LaFe10Ga3 (Fmm2)

The starting structure is that of PrCo10Ga3 (Fmm2), with Co replaced by Fe, and Pr replaced by La.

VASP relaxed the atoms and the lattice in PBE, with PBE PAW potentials (Fe_pv, Ga_d, La), a 520 eV cutoff, Gaussian smearing of 0.1 eV and 4×4×4 k-points along the computed cell's own vectors. The spins are collinear and spin–orbit coupling is left out, so no moment has an orbital part. An atom's moment is the part within a sphere round it, so the atoms' moments needn't add up to the cell's. In a test, such moments on V to Ni lay typically 0.2 to 0.4 μB from measured ordered moments.

Computing times, on virtual CPUs of a shared Intel Xeon server
Method | k-points | Work | Runs | Total CPU time
PBE (VASP) | 4×4×4 | 1 cell of 28 atoms, relaxed | 2 | 4.6 h
A total includes any relaxation, mostly from another method's geometry, and further runs for band edges, spin states, other properties or references, whose cells and meshes can differ.

The PBE formation energy is against the pure elements, each relaxed by the same method, and has no fitted corrections. In a test on known compounds, such values lay typically 0.05 eV per atom from measured enthalpies, and over 0.18 in one case of ten. It doesn't show whether the crystal is stable against other compounds.

The crystal is orthorhombic, Fmm2 (No. 42), with a = 11.504 Å, b = 11.656 Å, c = 11.712 Å. These and the sites are of the conventional cell, and the computed one has 28 atoms.

Element | Site | Position | Spin moment in PBE (μB)
Fe | 4a | 0, 0, 0.0021 | 1.79
Fe | 4a | 0, 0, 0.4997 | 1.93
Fe | 8d | 0.3877, 0, 0.1749 | 2.13
Fe | 8c | 0, 0.1107, 0.1740 | 2.22
Fe | 8d | 0.1088, 0, 0.3188 | 2.16
Fe | 8c | 0, 0.3911, 0.3279 | 2.10
Fe | 16e | 0.1168, 0.1777, 0.0021 | 2.22
Fe | 16e | 0.3198, 0.1171, 0.0026 | 2.25
Fe | 8d | 0.1833, 0, 0.1152 | 2.41
Ga | 8c | 0, 0.3186, 0.1257 | −0.13
Ga | 8d | 0.3155, 0, 0.3785 | −0.12
Ga | 8c | 0, 0.1832, 0.3768 | −0.13
La | 8b | 1/4, 1/4, 0.2478 | −0.21

Net spin moment of the 28-atom cell: PBE gives 41.28 μB
Formation energy: PBE gives −0.131 eV/atom
Volume: PBE gives 14.02 Å³ per atom

In PBE the state given has parallel spins, and no gap or one of under 0.1 eV. Its spins started with sizes of 3 μB on Fe. The crystal was relaxed from a start with parallel spins. No other order was tried, so the true one is left open. The relaxation kept the symmetry of the atoms and their starting spins. Any distortions of under 0.02 Å were then averaged out.